Crystal record: ZrTiMoN3 (P312)

The starting structure is that of MoN (P6_3/mmc), with 1/3 of the Mo replaced by Zr and 1/3 of the Mo replaced by Ti in one ordered arrangement.

How was it computed?
The geometry is from r2SCAN (our DFT code, 500 eV cutoff) under symmetry constraints. Values from the hybrid HSE06 (our DFT code) follow a separate relaxation.

Computing times, on virtual CPUs of a shared AMD EPYC server
Method | k-points | One run
r2SCAN (our DFT code) | 8×8×6 | 72 s on 1 CPU
SCAN (VASP) | 8×8×6 | not given
mBEEF (VASP) | 8×8×6 | not given
HSE06 (our DFT code) | 8×8×6 | 91 s on 8 CPUs
HISS (our DFT code) | 8×8×6 | 1.9 min on 8 CPUs
One run is the wall time to compute the 12-atom cell from scratch, at fixed geometry with those k-points, plus any analysis of its bands, orbitals and charges, which differs between methods.

The resistivity is only the part that phonons cause in a perfect, ordered crystal, by the Boltzmann equation with harmonic phonons and no thermal expansion. In tests, half of 74 compounds measured 1.1 to 2 times r2SCAN's value, or 1.2 to 2.1 times PBEsol's, in part from their defects. A quarter measured more, carbides often several times as much, and a few about a third less than was computed. With a mean free path under about 3 nm a real metal's resistivity begins to saturate. That is left out, and may be why PBEsol puts titanium's and vanadium's about 25% high. Vanadium's is 60% high in r2SCAN, which makes its coupling too strong. The mean over directions is the inverse of the mean conductivity, and is near a polycrystal's value. HSE06 tends to make a metal's bands too wide and its moments too large, so a GGA is often nearer to measurement.

Where are the atoms?
The crystal is trigonal, P312 (No. 149), with a = 5.130 Å, c = 5.617 Å. Its sites are N 6l (0.0042, 0.3405, 0.267); Ti 1d (1/3, 2/3, 1/2), 1f (2/3, 1/3, 1/2); Zr 1a (0, 0, 0), 1e (2/3, 1/3, 0); Mo 1b (0, 0, 1/2), 1c (1/3, 2/3, 0).

What is known of its stability?
At 0 K, r2SCAN finds no imaginary vibration in a supercell of 96 atoms.

What does the calculation predict?
Formation energy (eV/atom): r2SCAN gives −1.247, HSE06 gives −1.138
Volume per atom (Å³): r2SCAN gives 10.67, HSE06 gives 10.48
Resistivity from phonons at 300 K (mean over directions), in μΩ cm: r2SCAN gives 66.5

It has no band gap in r2SCAN, and the states at the Fermi level are mainly Mo d and Ti d. It has none in HSE06 or HISS either. PBEsol in our DFT code disagrees on the resistivity from phonons at 300 K (mean over directions), giving 41.7 μΩ cm.